Relaxed structures: CaMg4Ir

In CaMg4Ir, one Ir atom in 4 was replaced by Mn, Fe or Co. All runs used one cell of 24 atoms, in which the atoms and the lattice relaxed.

CaMg4Ir (Pmma), relaxed in r2SCAN:
{"group": "Pmma", "cell": {"a": 8.683, "b": 4.247, "c": 7.507}, "sites": [["Ca", "2e", 0.25, 0, 0.4095], ["Ir", "2e", 0.25, 0, 0.8044], ["Mg", "2a", 0, 0, 0], ["Mg", "2f", 0.25, 0.5, 0.0373], ["Mg", "4j", 0.0739, 0.5, 0.6997]]}

CaMg4Ir (Pmma), relaxed in PBEsol:
{"group": "Pmma", "cell": {"a": 8.658, "b": 4.226, "c": 7.449}, "sites": [["Ca", "2e", 0.25, 0, 0.4104], ["Ir", "2e", 0.25, 0, 0.8025], ["Mg", "2a", 0, 0, 0], ["Mg", "2f", 0.25, 0.5, 0.0385], ["Mg", "4j", 0.0727, 0.5, 0.6974]]}

CaMg4Ir (Pmma), relaxed in HSE06:
{"group": "Pmma", "cell": {"a": 8.717, "b": 4.249, "c": 7.534}, "sites": [["Ca", "2e", 0.25, 0, 0.41], ["Ir", "2e", 0.25, 0, 0.8082], ["Mg", "2a", 0, 0, 0], ["Mg", "2f", 0.25, 0.5, 0.0377], ["Mg", "4j", 0.0755, 0.5, 0.6993]]}

Mn substituting for Ir in CaMg4Ir (Pmma), 1 in 4, spin-polarized, relaxed in r2SCAN:
24
Lattice="0 8.523 0 0 -4.2615 -7.6131 -8.7099 0 0" pbc="T T T"
Mg -4.338 4.261 -7.607
Mg -0.017 4.261 -7.607
Mg -4.322 0 -7.539
Mg -0.033 0 -7.539
Mg -6.532 -2.194 -7.312
Mg -6.532 2.194 -7.312
Ir -2.177 0 -6.06
Ir -2.177 4.261 -6.121
Mg -3.709 -2.148 -5.326
Mg -0.646 -2.148 -5.326
Mg -3.709 2.148 -5.326
Mg -0.646 2.148 -5.326
Ca -6.532 4.261 -4.627
Ca -6.532 0 -4.533
Ca -2.177 0 -3.131
Ca -2.177 4.261 -3.116
Mg -8.136 2 -2.309
Mg -4.929 2 -2.309
Mg -8.136 6.523 -2.309
Mg -4.929 6.523 -2.309
Mn -6.532 4.261 -1.562
Ir -6.532 0 -1.476
Mg -2.177 2.14 -0.253
Mg -2.177 6.383 -0.253

Mn substituting for Ir in CaMg4Ir (Pmma), 1 in 4, spin-polarized, relaxed in PBEsol:
24
Lattice="0 8.443 0 0 -4.2215 -7.5218 -8.6864 0 0" pbc="T T T"
Mg -4.334 -4.222 -7.521
Mg -0.009 -4.222 -7.521
Mg -4.328 0 -7.473
Mg -0.015 0 -7.473
Mg -6.515 -2.15 -7.215
Mg -6.515 2.15 -7.215
Ir -2.172 0 -5.994
Ir -2.172 4.222 -6.045
Mg -3.71 -2.125 -5.247
Mg -0.633 -2.125 -5.247
Mg -3.71 2.125 -5.247
Mg -0.633 2.125 -5.247
Ca -6.515 0 -4.455
Ca -6.515 4.222 -4.521
Ca -2.172 0 -3.094
Ca -2.172 4.222 -3.087
Mg -8.106 2.029 -2.29
Mg -4.923 2.029 -2.29
Mg -8.106 6.414 -2.29
Mg -4.923 6.414 -2.29
Ir -6.515 0 -1.475
Mn -6.515 4.222 -1.524
Mg -2.172 2.121 -0.271
Mg -2.172 6.322 -0.271

Mn substituting for Ir in CaMg4Ir (Pmma), 1 in 4, spin-polarized, relaxed in HSE06:
24
Lattice="0 8.5483 0 0 -4.2741 -7.6714 -8.7628 0 0" pbc="T T T"
Mg -4.359 4.274 -7.656
Mg -0.022 4.274 -7.656
Mg -4.333 0 -7.57
Mg -0.049 0 -7.57
Mg -6.572 -2.219 -7.363
Mg -6.572 2.219 -7.363
Ir -2.191 4.274 -6.186
Ir -2.191 0 -6.108
Mg -3.718 -2.159 -5.364
Mg -0.663 -2.159 -5.364
Mg -3.718 2.159 -5.364
Mg -0.663 2.159 -5.364
Ca -6.572 4.274 -4.705
Ca -6.572 0 -4.581
Ca -2.191 0 -3.171
Ca -2.191 4.274 -3.15
Mg -8.195 1.951 -2.335
Mg -4.949 1.951 -2.335
Mg -8.195 6.597 -2.335
Mg -4.949 6.597 -2.335
Mn -6.572 4.274 -1.581
Ir -6.572 0 -1.458
Mg -2.191 2.145 -0.244
Mg -2.191 6.403 -0.244

Fe substituting for Ir in CaMg4Ir (Pmma), 1 in 4, spin-polarized, relaxed in r2SCAN:
24
Lattice="0 8.4779 0 0 -4.239 -7.5824 -8.6785 0 0" pbc="T T T"
Mg -4.338 0 -7.541
Mg -0.001 0 -7.541
Mg -6.509 -2.155 -7.283
Mg -6.509 2.155 -7.283
Ir -2.17 0 -6.066
Ir -2.17 4.239 -6.108
Mg -3.701 -2.132 -5.308
Mg -0.638 -2.132 -5.308
Mg -3.701 2.132 -5.308
Mg -0.638 2.132 -5.308
Ca -6.509 0 -4.489
Ca -6.509 4.239 -4.522
Ca -2.17 0 -3.123
Ca -2.17 4.239 -3.11
Mg -8.084 2.052 -2.289
Mg -4.933 2.052 -2.289
Mg -8.084 6.426 -2.289
Mg -4.933 6.426 -2.289
Ir -6.509 0 -1.476
Fe -6.509 4.239 -1.522
Mg -2.17 2.133 -0.269
Mg -2.17 6.345 -0.269
Mg -4.33 0 -0.001
Mg -0.009 0 -0.001

Fe substituting for Ir in CaMg4Ir (Pmma), 1 in 4, spin-polarized, relaxed in PBEsol:
24
Lattice="0 8.4013 0 0 -4.2007 -7.486 -8.6709 0 0" pbc="T T T"
Mg -8.663 0 -7.468
Mg -4.344 0 -7.468
Mg -6.503 -2.11 -7.183
Mg -6.503 2.11 -7.183
Ir -2.168 0 -5.994
Ir -2.168 4.201 -6.022
Mg -3.707 -2.108 -5.222
Mg -0.628 -2.108 -5.222
Mg -3.707 2.108 -5.222
Mg -0.628 2.108 -5.222
Ca -6.503 0 -4.422
Ca -6.503 4.201 -4.443
Ca -2.168 0 -3.077
Ca -2.168 4.201 -3.072
Mg -8.065 2.078 -2.27
Mg -4.941 2.078 -2.27
Mg -8.065 6.323 -2.27
Mg -4.941 6.323 -2.27
Ir -6.503 0 -1.472
Fe -6.503 4.201 -1.479
Mg -2.168 2.111 -0.285
Mg -2.168 6.29 -0.285
Mg -4.333 0 -0.004
Mg -0.003 0 -0.004

Fe substituting for Ir in CaMg4Ir (Pmma), 1 in 4, spin-polarized, relaxed in HSE06:
24
Lattice="0 8.5256 0 0 -4.2628 -7.617 -8.7167 0 0" pbc="T T T"
Mg -4.343 0 -7.559
Mg -0.015 0 -7.559
Mg -4.345 4.263 -7.604
Mg -0.013 4.263 -7.604
Mg -6.538 -2.19 -7.307
Mg -6.538 2.19 -7.307
Ir -2.179 0 -6.101
Ir -2.179 4.263 -6.136
Mg -3.706 -2.145 -5.335
Mg -0.652 -2.145 -5.335
Mg -3.706 2.145 -5.335
Mg -0.652 2.145 -5.335
Ca -6.538 0 -4.526
Ca -6.538 4.263 -4.546
Ca -2.179 0 -3.156
Ca -2.179 4.263 -3.123
Mg -8.136 1.997 -2.311
Mg -4.939 1.997 -2.311
Mg -8.136 6.529 -2.311
Mg -4.939 6.529 -2.311
Ir -6.538 0 -1.464
Fe -6.538 4.263 -1.536
Mg -2.179 2.139 -0.263
Mg -2.179 6.386 -0.263

Co substituting for Ir in CaMg4Ir (Pmma), 1 in 4, relaxed in r2SCAN:
24
Lattice="0 8.4567 0 0 -4.2284 -7.507 -8.6536 0 0" pbc="T T T"
Mg -6.49 -2.111 -7.224
Mg -6.49 2.111 -7.224
Ir -2.163 0 -6.034
Ir -2.163 4.228 -6.046
Mg -3.695 -2.117 -5.255
Mg -0.632 -2.117 -5.255
Mg -3.695 2.118 -5.255
Mg -0.632 2.118 -5.255
Ca -6.49 0 -4.439
Ca -6.49 4.228 -4.434
Ca -2.163 0 -3.073
Ca -2.163 4.228 -3.072
Mg -8.015 2.132 -2.25
Mg -4.966 2.132 -2.25
Mg -8.015 6.324 -2.25
Mg -4.966 6.324 -2.25
Ir -6.49 0 -1.479
Co -6.49 4.228 -1.441
Mg -2.163 2.126 -0.282
Mg -2.163 6.33 -0.282
Mg -4.327 0 -0.01
Mg 0 0 -0.01
Mg -8.63 4.228 -0.001
Mg -4.351 4.228 -0.001

Co substituting for Ir in CaMg4Ir (Pmma), 1 in 4, relaxed in PBEsol:
24
Lattice="0 8.4086 0 0 -4.2043 -7.4485 -8.6307 0 0" pbc="T T T"
Mg -6.473 -2.098 -7.158
Mg -6.473 2.098 -7.158
Ir -2.158 0 -5.978
Ir -2.158 4.204 -5.983
Mg -3.696 -2.104 -5.196
Mg -0.62 -2.104 -5.196
Mg -3.696 2.104 -5.196
Mg -0.62 2.104 -5.196
Ca -6.473 0 -4.396
Ca -6.473 4.204 -4.389
Ca -2.158 0 -3.057
Ca -2.158 4.204 -3.056
Mg -8.001 2.125 -2.248
Mg -4.945 2.125 -2.248
Mg -8.001 6.284 -2.248
Mg -4.945 6.284 -2.248
Ir -6.473 0 -1.481
Co -6.473 4.204 -1.444
Mg -2.158 2.113 -0.29
Mg -2.158 6.295 -0.29
Mg -4.315 0 -0.009
Mg 0 0 -0.009
Mg -8.604 4.204 -0.004
Mg -4.342 4.204 -0.004

Co substituting for Ir in CaMg4Ir (Pmma), 1 in 4, relaxed in HSE06:
24
Lattice="0 8.4586 0 0 -4.2293 -7.5386 -8.6806 0 0" pbc="T T T"
Mg -6.51 -2.108 -7.251
Mg -6.51 2.108 -7.251
Ir -2.17 0 -6.094
Ir -2.17 4.229 -6.1
Mg -3.693 -2.116 -5.275
Mg -0.647 -2.116 -5.275
Mg -3.693 2.116 -5.275
Mg -0.647 2.116 -5.275
Ca -6.51 0 -4.445
Ca -6.51 4.229 -4.438
Ca -2.17 0 -3.094
Ca -2.17 4.229 -3.093
Mg -8.027 2.134 -2.259
Mg -4.994 2.134 -2.259
Mg -8.027 6.324 -2.259
Mg -4.994 6.324 -2.259
Ir -6.51 0 -1.455
Co -6.51 4.229 -1.41
Mg -2.17 2.126 -0.289
Mg -2.17 6.333 -0.289
Mg -4.341 0 -0.008
Mg 0.001 0 -0.008
Mg -8.652 4.229 -0.01
Mg -4.368 4.229 -0.01
